Relaxed structures: In2Te

Hydrostatic pressure was applied to In2Te. The atoms and the lattice relaxed at each pressure.

In2Te (R-3m), relaxed in HISS+SOC:
{"group": "R-3m", "cell": {"a": 4.356, "c": 34.617}, "sites": [["In", "6c", 0, 0, 0.1382], ["In", "6c", 0, 0, 0.3018], ["Te", "6c", 0, 0, 0.4205]]}

In2Te (R-3m), at 2 GPa, relaxed in r2SCAN:
{"group": "R-3m", "cell": {"a": 4.207, "c": 34.394}, "sites": [["In", "6c", 0, 0, 0.139], ["In", "6c", 0, 0, 0.3044], ["Te", "6c", 0, 0, 0.4194]]}

In2Te (R-3m), at 2 GPa, relaxed in PBEsol:
{"group": "R-3m", "cell": {"a": 4.108, "c": 34.447}, "sites": [["In", "6c", 0, 0, 0.139], ["In", "6c", 0, 0, 0.3046], ["Te", "6c", 0, 0, 0.4185]]}

In2Te (R-3m), at 2 GPa, relaxed in HSE06:
{"group": "R-3m", "cell": {"a": 4.178, "c": 34.831}, "sites": [["In", "6c", 0, 0, 0.1383], ["In", "6c", 0, 0, 0.3039], ["Te", "6c", 0, 0, 0.4196]]}

In2Te (R-3m), at 2 GPa, relaxed in HISS+SOC:
{"group": "R-3m", "cell": {"a": 4.162, "c": 34.662}, "sites": [["In", "6c", 0, 0, 0.1384], ["In", "6c", 0, 0, 0.3042], ["Te", "6c", 0, 0, 0.4196]]}

In2Te (R-3m), at 4 GPa, relaxed in r2SCAN:
{"group": "R-3m", "cell": {"a": 4.113, "c": 34.28}, "sites": [["In", "6c", 0, 0, 0.1392], ["In", "6c", 0, 0, 0.3048], ["Te", "6c", 0, 0, 0.4187]]}

In2Te (R-3m), at 4 GPa, relaxed in PBEsol:
{"group": "R-3m", "cell": {"a": 4.034, "c": 34.298}, "sites": [["In", "6c", 0, 0, 0.1391], ["In", "6c", 0, 0, 0.3049], ["Te", "6c", 0, 0, 0.4182]]}

In2Te (R-3m), at 4 GPa, relaxed in HSE06:
{"group": "R-3m", "cell": {"a": 4.098, "c": 34.447}, "sites": [["In", "6c", 0, 0, 0.1387], ["In", "6c", 0, 0, 0.3045], ["Te", "6c", 0, 0, 0.4191]]}

In2Te (R-3m), at 4 GPa, relaxed in HISS+SOC:
{"group": "R-3m", "cell": {"a": 4.09, "c": 34.3}, "sites": [["In", "6c", 0, 0, 0.1387], ["In", "6c", 0, 0, 0.3047], ["Te", "6c", 0, 0, 0.4192]]}

In2Te (R-3m), at 6 GPa, relaxed in r2SCAN:
{"group": "R-3m", "cell": {"a": 4.049, "c": 34.127}, "sites": [["In", "6c", 0, 0, 0.1393], ["In", "6c", 0, 0, 0.305], ["Te", "6c", 0, 0, 0.4185]]}

In2Te (R-3m), at 6 GPa, relaxed in PBEsol:
{"group": "R-3m", "cell": {"a": 3.978, "c": 34.108}, "sites": [["In", "6c", 0, 0, 0.1392], ["In", "6c", 0, 0, 0.3051], ["Te", "6c", 0, 0, 0.4181]]}

In2Te (R-3m), at 6 GPa, relaxed in HSE06:
{"group": "R-3m", "cell": {"a": 4.036, "c": 34.228}, "sites": [["In", "6c", 0, 0, 0.1389], ["In", "6c", 0, 0, 0.3048], ["Te", "6c", 0, 0, 0.4187]]}

In2Te (R-3m), at 6 GPa, relaxed in HISS+SOC:
{"group": "R-3m", "cell": {"a": 4.034, "c": 34.073}, "sites": [["In", "6c", 0, 0, 0.1389], ["In", "6c", 0, 0, 0.3048], ["Te", "6c", 0, 0, 0.4189]]}

In2Te (R-3m), at 8 GPa, relaxed in r2SCAN:
{"group": "R-3m", "cell": {"a": 3.996, "c": 33.99}, "sites": [["In", "6c", 0, 0, 0.1394], ["In", "6c", 0, 0, 0.3052], ["Te", "6c", 0, 0, 0.4183]]}

In2Te (R-3m), at 8 GPa, relaxed in PBEsol:
{"group": "R-3m", "cell": {"a": 3.93, "c": 33.976}, "sites": [["In", "6c", 0, 0, 0.1393], ["In", "6c", 0, 0, 0.3052], ["Te", "6c", 0, 0, 0.418]]}

In2Te (R-3m), at 8 GPa, relaxed in HSE06:
{"group": "R-3m", "cell": {"a": 3.971, "c": 34.205}, "sites": [["In", "6c", 0, 0, 0.1391], ["In", "6c", 0, 0, 0.3048], ["Te", "6c", 0, 0, 0.4183]]}

In2Te (R-3m), at 8 GPa, relaxed in HISS+SOC:
{"group": "R-3m", "cell": {"a": 3.971, "c": 34.058}, "sites": [["In", "6c", 0, 0, 0.1391], ["In", "6c", 0, 0, 0.3048], ["Te", "6c", 0, 0, 0.4185]]}
